Relaxed structures: Ru5Rh

Biaxial strain was applied to Ru5Rh in the (001) plane. Positive strain is tensile. Indices refer to the conventional cell of the ordered crystal (Pmm2). On the hexagonal axes of the simpler crystal in which Ru and Rh aren't told apart, (001) is of the type {10-10}. The atoms and the rest of the lattice relaxed, so that the only stress is the imposed one.

Ru5Rh (Pmm2), -1% biaxial strain in the (001) plane, relaxed in PBE:
{"group": "Pmm2", "cell": {"a": 2.695, "b": 12.762, "c": 4.749}, "sites": [["Rh", "2h", 0.5, 0.1669, 0.8338], ["Ru", "1a", 0, 0, 0.6653], ["Ru", "1b", 0, 0.5, 0.3339], ["Ru", "1c", 0.5, 0, 0.1662], ["Ru", "1d", 0.5, 0.5, 0.8336], ["Ru", "2g", 0, 0.1663, 0.3354], ["Ru", "2g", 0, 0.3353, 0.6655], ["Ru", "2h", 0.5, 0.3339, 0.1658]]}

Ru5Rh (Pmm2), +1% biaxial strain in the (001) plane, relaxed in PBE:
{"group": "Pmm2", "cell": {"a": 2.75, "b": 13.02, "c": 4.691}, "sites": [["Rh", "2h", 0.5, 0.167, 0.833], ["Ru", "1a", 0, 0, 0.6662], ["Ru", "1b", 0, 0.5, 0.3331], ["Ru", "1c", 0.5, 0, 0.1667], ["Ru", "1d", 0.5, 0.5, 0.8329], ["Ru", "2g", 0, 0.1662, 0.3345], ["Ru", "2g", 0, 0.3357, 0.6667], ["Ru", "2h", 0.5, 0.3341, 0.1664]]}

Ru5Rh (Pmm2), +2% biaxial strain in the (001) plane, relaxed in PBE:
{"group": "Pmm2", "cell": {"a": 2.777, "b": 13.149, "c": 4.664}, "sites": [["Rh", "2h", 0.5, 0.167, 0.8327], ["Ru", "1a", 0, 0, 0.6667], ["Ru", "1b", 0, 0.5, 0.3326], ["Ru", "1c", 0.5, 0, 0.1669], ["Ru", "1d", 0.5, 0.5, 0.8325], ["Ru", "2g", 0, 0.1661, 0.3341], ["Ru", "2g", 0, 0.3359, 0.6672], ["Ru", "2h", 0.5, 0.3342, 0.1666]]}

Ru5Rh (Pmm2), +2% biaxial strain in the (001) plane, other dimensions held, relaxed in PBE:
{"group": "Pmm2", "cell": {"a": 2.777, "b": 13.149, "c": 4.719}, "sites": [["Rh", "2h", 0.5, 0.167, 0.8329], ["Ru", "1a", 0, 0, 0.6661], ["Ru", "1b", 0, 0.5, 0.333], ["Ru", "1c", 0.5, 0, 0.1668], ["Ru", "1d", 0.5, 0.5, 0.8329], ["Ru", "2g", 0, 0.1661, 0.3345], ["Ru", "2g", 0, 0.336, 0.6668], ["Ru", "2h", 0.5, 0.3343, 0.1664]]}
